Crystal record: PdNiIn2Bi (P3m1)

The starting structure is that of Ni2In3 (P-3m1), with 1/2 of the Ni replaced by Pd and 1/3 of the In replaced by Bi in one ordered arrangement.

How was it computed?
We optimised the atoms and lattice with plane-wave r2SCAN in VASP, keeping the symmetry. We then ran the hybrid HSE06 (VASP) on the result. For comparison we relaxed it with PBEsol (VASP).

Computing times, on virtual CPUs of a shared Intel Xeon server
Method | k-points | One run
r2SCAN (VASP) | 9×9×6 | not given
r2SCAN (GPAW) | 9×9×6 | 3.2 min on 8 CPUs
PBEsol (VASP) | 9×9×6 | not given
rSCAN (VASP) | 9×9×6 | not given
HSE06 (VASP) | 8×8×6 | not given
HSE12s (VASP) | 8×8×6 | not given
One run is the wall time to compute the 5-atom cell from scratch, at fixed geometry with those k-points, plus any analysis of its bands, orbitals and charges, which differs between methods. HSE06 (VASP) takes its exact exchange from every second k-point along each axis.

The properties listed below are for a state with no moment on Ni. HSE06 tends to make a metal's bands too wide and its moments too large, so a GGA is often nearer to measurement. The density of states is a broadened average over interpolated bands, and can be 20% or more from the value at the Fermi level itself.

Where are the atoms?
The crystal is trigonal (P3m1). Its primitive cell in JSON:
{"lattice_angstrom": [[2.2433, 0.0, 3.8856], [-4.4867, 0.0, 0.0], [0.0, -5.93, 0.0]], "species": ["Ni", "Pd", "In", "In", "Bi"], "fractional": [[0.6667, 0.3333, 0.1528], [0.0, 0.0, 0.8417], [0.6667, 0.3333, 0.667], [0.3333, 0.6667, 0.9997], [0.0, 0.0, 0.3389]]}

What does the calculation predict?
Formation energy (eV/atom): r2SCAN gives −0.169, PBEsol gives −0.180
Volume per atom (Å³): r2SCAN gives 20.68, PBEsol gives 20.23
Density of states at E_F (states/eV per atom): r2SCAN gives 0.49, HSE06 gives 0.38, PBEsol gives 0.51
Highest phonon at Γ (cm⁻¹): PBEsol gives 171

It has no band gap in r2SCAN. It has none in HSE06 or HSE12s either.

What is known of its stability?
At 0 K, PBEsol finds no imaginary vibration at the zone centre, though the machine-learned potential PET-OMat-S finds it unstable, with imaginary vibration in a supercell of 40 atoms (down to 40i cm⁻¹).